Relaxed structures: SnGe3STe3

In SnGe3STe3, one Te atom in 12 (next to 6 Ge) was replaced by P, Se or Sb. All runs used one cell of 32 atoms, in which the atoms and the lattice relaxed.

SnGe3STe3 (Pm), relaxed in r2SCAN:
{"group": "Pm", "cell": {"a": 4.488, "b": 8.284, "c": 6.06, "beta": 94.99}, "sites": [["Ge", "1b", 0.5162, 0.5, 0.4953], ["Ge", "2c", 0.0401, 0.2367, 0.9981], ["S", "1a", 0.3891, 0, 0.0322], ["Sn", "1a", 0.4854, 0, 0.4754], ["Te", "1b", 0.4449, 0.5, 0.0307], ["Te", "2c", 0.9582, 0.2586, 0.5271]]}

SnGe3STe3 (Pm), relaxed in HSE06:
{"group": "Pm", "cell": {"a": 4.465, "b": 8.269, "c": 6.032, "beta": 94.45}, "sites": [["Ge", "1b", 0.513, 0.5, 0.4954], ["Ge", "2c", 0.0393, 0.2372, 0], ["S", "1a", 0.3898, 0, 0.0318], ["Sn", "1a", 0.4858, 0, 0.4765], ["Te", "1b", 0.4471, 0.5, 0.0293], ["Te", "2c", 0.9589, 0.2597, 0.5256]]}

P substituting for Te (next to 6 Ge) in SnGe3STe3 (Pm), 1 in 12, relaxed in r2SCAN:
32
Lattice="-0.5403 8.1575 6.0076 -0.5403 -8.1575 6.0076 8.443 0 5.8398" pbc="T T T"
Sn 1.954 0.001 2.801
Ge 4.025 -1.973 5.927
Ge 4.09 1.93 5.914
Ge -0.235 -5.939 6.033
Ge -0.235 -2.218 6.033
Ge -0.328 1.868 6.008
Ge -0.328 6.289 6.008
S 5.588 -0.032 6.128
P 1.375 -4.079 6.18
S 1.258 -0.028 6.182
Te 1.419 4.079 6.197
Ge 1.454 -4.079 8.604
Ge 6.036 -4.079 8.845
Sn 1.414 -0.001 8.808
Sn 5.856 -0.022 8.772
Ge 6.053 4.079 8.867
Te 8.001 -2.121 9.028
Te 7.994 2.088 9.007
Ge 1.486 4.079 8.974
Te 3.468 -6.027 9.053
Te 3.468 -2.131 9.053
Te 3.488 2.109 9.08
Te 3.488 6.049 9.08
Ge 3.549 -1.93 11.922
Ge 3.485 1.973 11.934
Te 5.417 -4.079 12.08
S 5.048 0.032 12.136
Te 5.362 4.079 12.082
S 0.718 0.028 12.19
Sn 5.316 0.022 14.78
Te 7.453 -2.088 15.015
Te 7.46 2.121 15.035

P substituting for Te (next to 6 Ge) in SnGe3STe3 (Pm), 1 in 12, relaxed in PBEsol:
32
Lattice="-0.2966 8.1945 5.8691 -0.2966 -8.1945 5.8691 8.2293 0 6.0284" pbc="T T T"
Sn 1.879 -0.007 2.833
Ge 0.029 -5.947 5.931
Ge 0.029 -2.248 5.931
Ge -0.084 1.91 5.921
Ge -0.084 6.285 5.921
P 1.664 -4.097 6.012
Ge 3.987 -1.993 6.016
S 1.569 -0.002 6.034
Ge 4.069 1.863 6.019
S 5.612 -0.07 6.131
Te 1.672 4.097 6.076
Ge 1.582 -4.097 8.469
Sn 1.583 0.007 8.702
Sn 5.82 -0.02 8.809
Ge 5.851 -4.097 8.924
Ge 1.598 4.097 8.908
Ge 5.879 4.097 8.931
Te 3.635 -6.036 9.027
Te 3.635 -2.158 9.027
Te 3.663 2.145 9.025
Te 3.663 6.049 9.025
Te 7.928 -2.15 9.117
Te 7.936 2.133 9.099
Ge 3.773 -1.863 11.888
S 1.273 0.002 11.903
Ge 3.69 1.993 11.885
Te 5.65 -4.097 11.993
S 5.315 0.07 12
Te 5.605 4.097 11.994
Sn 5.523 0.02 14.678
Te 7.639 -2.133 14.968
Te 7.632 2.15 14.986

Se substituting for Te (next to 6 Ge) in SnGe3STe3 (Pm), 1 in 12, relaxed in r2SCAN:
32
Lattice="-0.4985 8.256 6.0232 -0.4985 -8.256 6.0232 8.4746 0 5.9153" pbc="T T T"
Sn 1.95 0.003 2.854
Ge 4.176 -1.95 5.935
Ge 4.157 1.955 5.929
Ge -0.316 1.927 6.033
Ge -0.316 6.329 6.033
Ge -0.286 -6.186 6.055
Ge -0.286 -2.07 6.055
S 5.718 -0.021 6.129
S 1.225 -0.042 6.229
Te 1.483 4.128 6.198
Se 1.358 -4.128 6.267
Sn 5.926 -0.025 8.81
Ge 1.512 -4.128 8.855
Ge 6.072 -4.128 8.92
Sn 1.451 -0.003 8.877
Ge 6.044 4.128 8.935
Ge 1.59 4.128 8.965
Te 3.528 -6.103 9.102
Te 3.528 -2.153 9.102
Te 8.048 -2.152 9.124
Te 3.571 2.128 9.107
Te 8.02 2.123 9.113
Te 3.571 6.128 9.107
Ge 3.659 -1.955 11.952
Ge 3.678 1.95 11.958
Te 5.462 -4.128 12.142
Te 5.495 4.128 12.139
S 5.219 0.021 12.152
S 0.726 0.042 12.252
Sn 5.427 0.025 14.833
Te 7.521 -2.123 15.136
Te 7.549 2.152 15.148

Se substituting for Te (next to 6 Ge) in SnGe3STe3 (Pm), 1 in 12, relaxed in PBEsol:
32
Lattice="-0.291 8.226 5.8812 -0.291 -8.226 5.8812 8.3172 0 6.0548" pbc="T T T"
Sn 1.913 0.003 2.884
Ge -0.056 -6.163 5.948
Ge -0.056 -2.063 5.948
Ge -0.12 1.912 5.937
Ge -0.12 6.314 5.937
Ge 4.157 -1.93 6.016
Ge 4.153 1.93 6.013
Te 1.679 4.113 6.041
Se 1.608 -4.113 6.075
S 1.497 -0.036 6.054
S 5.752 -0.027 6.127
Ge 1.623 -4.113 8.721
Sn 1.622 -0.003 8.766
Sn 5.911 -0.013 8.85
Ge 1.651 4.113 8.855
Te 3.694 -6.059 9.026
Ge 5.958 -4.113 8.955
Te 3.694 -2.167 9.026
Te 3.709 2.154 9.025
Ge 5.949 4.113 8.967
Te 3.709 6.072 9.025
Te 8.014 -2.158 9.14
Te 8.001 2.145 9.137
Ge 3.862 -1.93 11.894
S 1.206 0.036 11.936
Ge 3.866 1.93 11.897
Te 5.685 -4.113 12.008
S 5.461 0.027 12.008
Te 5.7 4.113 12.006
Sn 5.62 0.013 14.731
Te 7.71 -2.145 15.018
Te 7.723 2.158 15.021

Se substituting for Te (next to 6 Ge) in SnGe3STe3 (Pm), 1 in 12, relaxed in HSE06:
32
Lattice="-0.4652 8.2387 5.9977 -0.4652 -8.2387 5.9977 8.4791 0 5.9376" pbc="T T T"
Sn 1.962 0.004 2.858
Ge 4.17 1.955 5.946
Ge -0.253 -6.168 6.04
Ge -0.253 -2.071 6.04
Ge 4.192 -1.948 5.951
Ge -0.284 1.928 6.02
Ge -0.284 6.311 6.02
S 5.73 -0.022 6.135
Se 1.396 -4.119 6.238
S 1.26 -0.041 6.205
Te 1.52 4.119 6.171
Ge 1.543 -4.119 8.835
Sn 5.954 -0.024 8.817
Ge 6.09 -4.119 8.917
Sn 1.497 -0.004 8.856
Ge 1.617 4.119 8.943
Ge 6.064 4.119 8.934
Te 3.567 -6.081 9.08
Te 3.567 -2.157 9.08
Te 8.071 -2.153 9.115
Te 3.606 2.132 9.081
Te 8.044 2.127 9.109
Te 3.606 6.107 9.081
Ge 3.704 -1.955 11.944
Ge 3.727 1.948 11.949
Te 5.516 -4.119 12.117
S 5.265 0.022 12.132
Te 5.553 4.119 12.112
S 0.795 0.041 12.203
Sn 5.489 0.024 14.815
Te 7.578 -2.127 15.106
Te 7.606 2.153 15.113

Sb substituting for Te (next to 6 Ge) in SnGe3STe3 (Pm), 1 in 12, relaxed in r2SCAN:
32
Lattice="-0.5468 8.1879 6.0357 -0.5468 -8.1879 6.0357 8.5018 0 5.8623" pbc="T T T"
Sn 1.955 0.003 2.811
Ge -0.292 -6.185 5.999
Ge -0.292 -2.003 5.999
Ge 4.052 -2.026 5.957
Ge -0.359 1.919 6.006
Ge 4.142 1.939 5.966
Ge -0.359 6.269 6.006
Sb 1.549 -4.094 6.111
S 1.227 0.015 6.192
S 5.632 0.014 6.173
Te 1.415 4.094 6.188
Sn 1.408 -0.003 8.847
Sn 5.908 0.016 8.796
Ge 1.587 -4.094 8.851
Ge 6.074 -4.094 8.9
Ge 6.11 4.094 8.88
Te 8.019 -2.099 9.03
Te 8.041 2.109 9.025
Ge 1.506 4.094 9.009
Te 3.509 -6.079 9.146
Te 3.509 -2.109 9.146
Te 3.474 2.122 9.149
Te 3.474 6.066 9.149
Ge 3.595 -1.939 12.002
Ge 3.505 2.026 11.993
Te 5.441 -4.094 12.146
S 0.68 -0.015 12.227
S 5.085 -0.014 12.208
Te 5.383 4.094 12.155
Sn 5.361 -0.016 14.831
Te 7.495 -2.109 15.061
Te 7.473 2.099 15.066

Sb substituting for Te (next to 6 Ge) in SnGe3STe3 (Pm), 1 in 12, relaxed in PBEsol:
32
Lattice="-0.3417 8.1951 5.8985 -0.3417 -8.1951 5.8985 8.2698 0 5.9971" pbc="T T T"
Sn 1.893 -0.001 2.84
Ge -0.135 -6.2 5.933
Ge -0.135 -1.995 5.933
Ge -0.178 1.918 5.932
Ge -0.178 6.277 5.932
Sb 1.691 -4.098 6.017
Ge 4.042 -2.007 5.996
Ge 4.111 1.91 6.001
S 1.447 0.008 6.052
S 5.673 -0.003 6.121
Te 1.614 4.098 6.06
Sn 1.551 0.001 8.738
Ge 1.601 -4.098 8.772
Sn 5.842 0.006 8.791
Ge 5.894 -4.098 8.927
Ge 1.566 4.098 8.894
Ge 5.906 4.098 8.917
Te 3.631 -6.053 9.046
Te 3.631 -2.142 9.046
Te 3.625 2.147 9.041
Te 3.625 6.048 9.041
Te 7.934 -2.132 9.087
Te 7.942 2.136 9.082
Ge 3.769 -1.91 11.899
Ge 3.7 2.007 11.894
Te 5.601 -4.098 12.018
S 1.106 -0.008 11.95
S 5.332 0.003 12.02
Te 5.583 4.098 12.019
Sn 5.5 -0.006 14.69
Te 7.6 -2.136 14.981
Te 7.592 2.132 14.985

Sb substituting for Te (next to 6 Ge) in SnGe3STe3 (Pm), 1 in 12, relaxed in HSE06:
32
Lattice="-0.5538 8.1466 6.0163 -0.5538 -8.1466 6.0163 8.4926 0 5.8329" pbc="T T T"
Sn 1.966 0.003 2.804
Ge 4.037 -2.004 5.946
Ge -0.315 -6.154 5.988
Ge -0.315 -1.993 5.988
Ge -0.372 1.911 5.998
Ge 4.118 1.933 5.951
Ge -0.372 6.236 5.998
Sb 1.531 -4.073 6.078
S 5.617 0.015 6.149
S 1.221 0.016 6.175
Te 1.408 4.073 6.158
Ge 1.568 -4.073 8.81
Sn 1.413 -0.003 8.821
Sn 5.913 0.014 8.765
Ge 6.089 4.073 8.844
Ge 6.06 -4.073 8.862
Te 8.015 -2.095 8.979
Te 8.035 2.108 8.979
Ge 1.502 4.073 8.97
Te 3.505 -6.039 9.097
Te 3.505 -2.107 9.097
Te 3.473 2.118 9.105
Te 3.473 6.029 9.105
Ge 3.564 -1.933 11.967
Ge 3.483 2.004 11.963
Te 5.419 -4.073 12.096
Te 5.361 4.073 12.107
S 0.667 -0.016 12.191
S 5.063 -0.015 12.166
Sn 5.359 -0.014 14.781
Te 7.482 -2.108 14.996
Te 7.461 2.095 14.995
